Relaxed structures: MgCu2SiSe4

Films of MgCu2SiSe4 with (100) faces were cut to different thicknesses. Each has the bulk's composition, and bare surfaces. Indices refer to the conventional cell of the ordered crystal (I-42m). The in-plane lattice was held at the bulk's, and all atoms relaxed.

MgCu2SiSe4 (I-42m), relaxed in r2SCAN (VASP):
{"group": "I-42m", "cell": {"a": 5.677, "c": 10.879}, "sites": [["Cu", "4d", 0, 0.5, 0.25], ["Mg", "2a", 0, 0, 0], ["Se", "8i", 0.2282, 0.2282, 0.628], ["Si", "2b", 0, 0, 0.5]]}

The (100) surface of MgCu2SiSe4 (I-42m), 5.7 Å film, relaxed in r2SCAN (VASP):
16
Lattice="5.6774 0 0 0 10.8784 0 0 0 18.4261" pbc="T T F"
Se 1.781 1.531 6.557
Se 3.896 9.347 6.557
Mg 0 0 7.275
Si 2.839 0 7.887
Cu 0.387 2.347 8.403
Cu 5.291 8.532 8.403
Se 1.418 4.327 9.078
Se 4.259 6.552 9.078
Se 4.257 1.113 9.348
Se 1.42 9.766 9.348
Cu 3.225 3.092 10.023
Cu 2.452 7.786 10.023
Si 0 5.439 10.539
Mg 2.839 5.439 11.151
Se 4.62 3.908 11.869
Se 1.058 6.97 11.869

The (100) surface of MgCu2SiSe4 (I-42m), 5.7 Å film, relaxed in PBEsol (VASP):
16
Lattice="5.6696 0 0 0 10.7626 0 0 0 18.4261" pbc="T T F"
Se 1.799 1.55 6.568
Se 3.87 9.212 6.568
Mg 0 0 7.223
Si 2.835 0 7.91
Cu 0.408 2.298 8.414
Cu 5.262 8.464 8.414
Se 1.438 4.279 9.054
Se 4.231 6.484 9.054
Se 4.273 1.102 9.372
Se 1.397 9.66 9.372
Cu 3.242 3.083 10.012
Cu 2.427 7.68 10.012
Si 0 5.381 10.516
Mg 2.835 5.381 11.203
Se 4.634 3.831 11.858
Se 1.036 6.932 11.858

The (100) surface of MgCu2SiSe4 (I-42m), 8.5 Å film, relaxed in r2SCAN (VASP):
24
Lattice="5.6774 0 0 0 10.8784 0 0 0 21.2609" pbc="T T F"
Se 1.767 1.471 6.305
Se 3.91 9.407 6.305
Si 2.839 0 7.591
Cu 0.205 1.838 7.873
Cu 5.473 9.041 7.873
Mg 2.839 5.439 8.532
Se 4.059 1.349 9.137
Se 1.618 9.529 9.137
Se 1.095 3.907 9.247
Se 4.583 6.971 9.247
Mg 0 0 10.63
Cu 2.839 2.871 10.63
Si 0 5.439 10.63
Cu 2.839 8.007 10.63
Se 4.583 3.907 12.013
Se 1.095 6.971 12.013
Se 1.618 1.349 12.124
Se 4.059 9.529 12.124
Mg 2.839 5.439 12.729
Cu 5.473 1.838 13.388
Cu 0.205 9.041 13.388
Si 2.839 0 13.67
Se 3.91 1.471 14.956
Se 1.767 9.407 14.956

The (100) surface of MgCu2SiSe4 (I-42m), 8.5 Å film, relaxed in PBEsol (VASP):
24
Lattice="5.6696 0 0 0 10.7626 0 0 0 21.2609" pbc="T T F"
Se 1.726 1.437 6.323
Se 3.943 9.326 6.323
Si 2.835 0 7.622
Cu 0.2 1.781 7.919
Cu 5.469 8.981 7.919
Mg 2.835 5.381 8.832
Se 4.025 1.366 9.167
Se 1.046 3.788 9.224
Se 4.624 6.975 9.224
Se 1.645 9.397 9.167
Mg 0 0 10.63
Cu 2.835 2.941 10.63
Si 0 5.381 10.63
Cu 2.835 7.821 10.63
Se 4.624 3.788 12.037
Se 1.046 6.975 12.037
Se 1.645 1.366 12.094
Se 4.025 9.397 12.094
Mg 2.835 5.381 12.429
Cu 5.469 1.781 13.342
Cu 0.2 8.981 13.342
Si 2.835 0 13.638
Se 3.943 1.437 14.938
Se 1.726 9.326 14.938

The (100) surface of MgCu2SiSe4 (I-42m), 11.3 Å film, relaxed in r2SCAN (VASP):
32
Lattice="5.6774 0 0 0 10.8784 0 0 0 24.0956" pbc="T T F"
Se 1.667 1.4 6.274
Se 4.011 9.478 6.274
Si 2.839 0 7.511
Cu 0.177 1.904 7.881
Cu 5.501 8.974 7.881
Se 4.003 1.353 9.106
Se 1.674 9.525 9.106
Se 1.038 3.958 9.19
Se 4.64 6.92 9.19
Mg 2.839 5.439 9.994
Mg 0 0 10.419
Cu 2.662 2.739 10.509
Cu 3.015 8.139 10.509
Si 0 5.439 10.607
Se 4.259 4.08 11.907
Se 1.418 6.799 11.907
Se 1.421 1.36 12.188
Se 4.257 9.519 12.188
Si 2.839 0 13.488
Cu 5.501 2.7 13.586
Cu 0.176 8.178 13.586
Mg 2.839 5.439 13.677
Mg 0 0 14.102
Se 3.876 1.481 14.906
Se 1.801 9.397 14.906
Se 1.164 4.086 14.989
Se 4.513 6.793 14.989
Cu 3.016 3.535 16.214
Cu 2.662 7.344 16.214
Si 0 5.439 16.585
Se 4.505 4.039 17.822
Se 1.172 6.839 17.822

The (100) surface of MgCu2SiSe4 (I-42m), 11.3 Å film, relaxed in PBEsol (VASP):
32
Lattice="5.6696 0 0 0 10.7626 0 0 0 24.0956" pbc="T T F"
Se 1.642 1.388 6.292
Se 4.027 9.374 6.292
Si 2.835 0 7.541
Cu 0.184 1.847 7.93
Cu 5.486 8.915 7.93
Se 3.976 1.365 9.125
Se 1.694 9.397 9.125
Se 1.013 3.87 9.192
Se 4.656 6.893 9.192
Mg 2.835 5.381 9.93
Mg 0 0 10.419
Cu 2.652 2.733 10.547
Cu 3.017 8.029 10.547
Si 0 5.381 10.621
Se 4.247 4.011 11.921
Se 1.423 6.752 11.921
Se 1.412 1.371 12.175
Se 4.258 9.392 12.175
Si 2.835 0 13.475
Cu 5.487 2.648 13.548
Cu 0.183 8.114 13.548
Mg 2.835 5.381 13.676
Mg 0 0 14.166
Se 3.848 1.511 14.903
Se 1.822 9.251 14.903
Se 1.141 4.016 14.97
Se 4.529 6.747 14.97
Cu 3.019 3.534 16.166
Cu 2.651 7.229 16.166
Si 0 5.381 16.554
Se 4.477 3.993 17.803
Se 1.192 6.77 17.803

The (100) surface of MgCu2SiSe4 (I-42m), 14.2 Å film, relaxed in r2SCAN (VASP):
40
Lattice="5.6774 0 0 0 10.8784 0 0 0 26.9304" pbc="T T F"
Se 1.737 1.446 6.255
Se 3.941 9.432 6.255
Si 2.839 0 7.511
Cu 0.187 1.842 7.823
Cu 5.49 9.036 7.823
Se 4.052 1.323 9.098
Se 1.625 9.556 9.098
Se 1.044 3.931 9.162
Se 4.634 6.947 9.162
Mg 2.839 5.439 9.897
Mg 0 0 10.543
Cu 2.712 2.735 10.491
Si 0 5.439 10.547
Cu 2.965 8.144 10.491
Se 4.322 4.058 11.888
Se 1.356 6.82 11.888
Se 1.545 1.39 12.154
Se 4.132 9.488 12.154
Si 2.839 0 13.465
Cu 0 2.632 13.465
Mg 2.839 5.439 13.465
Cu 0 8.246 13.465
Se 4.132 1.39 14.776
Se 1.545 9.488 14.776
Se 1.356 4.058 15.042
Se 4.322 6.82 15.042
Mg 0 0 16.387
Cu 2.965 2.735 16.44
Si 0 5.439 16.383
Cu 2.712 8.144 16.44
Mg 2.839 5.439 17.034
Se 1.625 1.323 17.833
Se 4.634 3.931 17.768
Se 1.044 6.947 17.768
Se 4.052 9.556 17.833
Cu 5.49 1.842 19.108
Cu 0.187 9.036 19.108
Si 2.839 0 19.419
Se 3.941 1.446 20.676
Se 1.737 9.432 20.676

The (100) surface of MgCu2SiSe4 (I-42m), 14.2 Å film, relaxed in PBEsol (VASP):
40
Lattice="5.6696 0 0 0 10.7626 0 0 0 26.9304" pbc="T T F"
Se 1.722 1.445 6.281
Se 3.948 9.318 6.281
Si 2.835 0 7.547
Cu 0.206 1.79 7.884
Cu 5.464 8.972 7.884
Se 4.032 1.329 9.124
Se 1.638 9.433 9.124
Se 1.025 3.84 9.167
Se 4.644 6.922 9.167
Mg 2.835 5.381 9.836
Cu 2.712 2.736 10.525
Cu 2.958 8.027 10.525
Mg 0 0 10.56
Si 0 5.381 10.563
Se 4.321 3.983 11.906
Se 1.348 6.78 11.906
Se 1.54 1.402 12.157
Se 4.13 9.361 12.157
Si 2.835 0 13.465
Cu 0 2.626 13.465
Mg 2.835 5.381 13.465
Cu 0 8.136 13.465
Se 4.13 1.402 14.774
Se 1.54 9.361 14.774
Se 1.348 3.983 15.025
Se 4.321 6.78 15.025
Mg 0 0 16.371
Cu 2.958 2.736 16.406
Si 0 5.381 16.367
Cu 2.712 8.027 16.406
Mg 2.835 5.381 17.094
Se 1.638 1.329 17.807
Se 4.644 3.84 17.764
Se 1.025 6.922 17.764
Se 4.032 9.433 17.807
Cu 5.464 1.79 19.047
Cu 0.206 8.972 19.047
Si 2.835 0 19.383
Se 3.948 1.445 20.649
Se 1.722 9.318 20.649
